Relaxed structures: BiSbSeTe2

One point defect at a time was put into BiSbSeTe2: Se vacancy (next to 2 Bi and 1 Sb); Bi vacancy (next to 2 Se and 4 Te). The perfect cell has 30 atoms. Its lattice was held, and the atoms relaxed.

BiSbSeTe2 (P1), relaxed in PBE+D3(BJ):
30
Lattice="0.8271 -4.2462 -7.3079 9.999 2.1231 0.0065 -0.8271 -8.4923 7.3079" pbc="T T T"
Bi 8.605 -2.123 -5.063
Se 4.085 -4.249 -4.4
Te 0.431 -6.37 -3.584
Te 0.431 -2.123 -3.584
Se 6.752 -6.362 -2.793
Se 6.752 -2.115 -2.793
Sb 2.37 -8.496 -2.274
Sb 2.37 -4.249 -2.274
Sb 8.026 -8.492 -1.476
Sb 8.026 -4.245 -1.476
Sb 8.026 0.001 -1.476
Te 3.881 -10.616 -0.87
Te 3.881 -6.37 -0.87
Te 3.881 -2.124 -0.87
Te 9.975 -6.366 -0.048
Te 9.975 -2.12 -0.048
Te 6.114 -8.493 0.789
Te 6.114 -4.247 0.789
Te 6.114 -0.001 0.789
Bi 1.824 -10.62 1.482
Bi 1.824 -6.374 1.482
Bi 1.824 -2.127 1.482
Bi 7.778 -6.369 2.245
Bi 7.778 -2.123 2.245
Se 3.258 -8.495 2.908
Se 3.258 -4.249 2.908
Te -0.396 -6.37 3.724
Se 5.925 -6.362 4.515
Sb 1.543 -8.496 5.034
Te 9.148 -6.366 7.26

A neutral Se vacancy (next to 2 Bi and 1 Sb) in BiSbSeTe2 (P1), 30-atom cell, relaxed in PBE+D3(BJ):
29
Lattice="0.8271 -4.2462 -7.3079 9.999 2.1231 0.0065 -0.8271 -8.4923 7.3079" pbc="T T T"
Bi 8.549 -2.103 -5.037
Te 0.421 -6.329 -3.557
Te 0.397 -2.119 -3.507
Se 6.807 -6.363 -2.819
Se 6.75 -2.107 -2.751
Sb 2.505 -4.175 -2.627
Sb 2.388 -8.471 -2.261
Sb 8.025 -8.512 -1.474
Sb 8.064 -4.349 -1.457
Sb 7.948 0 -1.442
Te 3.862 -6.28 -0.958
Te 3.831 -2.171 -0.906
Te 3.844 -10.598 -0.788
Te 0.068 -4.238 -0.102
Te 9.954 -10.594 -0.016
Te 9.99 -6.399 -0.006
Te 6.098 -8.452 0.776
Te 6.149 -4.245 0.821
Te 6.059 -0.018 0.855
Bi 1.738 -2.182 1.406
Bi 1.861 -6.383 1.458
Bi 1.807 -10.723 1.626
Bi 7.875 -2.111 2.192
Bi 7.775 -6.365 2.268
Se 3.239 -8.522 2.924
Se 3.236 -4.231 2.893
Te -0.376 -6.362 3.72
Se 5.89 -6.365 4.544
Sb 1.556 -8.466 5.063

A neutral Bi vacancy (next to 2 Se and 4 Te) in BiSbSeTe2 (P1), 30-atom cell, relaxed in PBE+D3(BJ):
29
Lattice="0.8271 -4.2462 -7.3079 9.999 2.1231 0.0065 -0.8271 -8.4923 7.3079" pbc="T T T"
Bi 8.554 -2.113 -5.033
Se 4.085 -4.277 -4.422
Te 10.406 -4.248 -3.609
Se 6.746 -6.41 -2.779
Se 6.859 -2.044 -2.757
Sb 2.441 -4.229 -2.392
Sb 2.39 -8.555 -2.226
Sb 7.975 -8.525 -1.483
Sb 8.325 0.078 -1.506
Sb 8.167 -4.351 -1.402
Te 3.861 -6.385 -0.862
Te 3.924 -2.099 -0.913
Te 3.621 -10.604 -0.617
Te 9.945 -2.138 -0.051
Te 9.993 -10.552 -0.008
Te 9.925 -6.409 -0.013
Te 6.121 0.029 0.674
Te 5.986 -8.538 0.757
Te 6.058 -4.263 0.751
Bi 1.854 -6.478 1.538
Bi 1.884 -2.041 1.496
Bi 7.721 -2.085 2.181
Bi 7.674 -6.383 2.261
Se 3.242 -8.456 2.928
Se 3.223 -4.271 2.924
Te -0.333 -10.587 3.586
Te 9.553 -4.245 3.716
Se 5.899 -6.379 4.544
Sb 1.634 -8.429 5.002
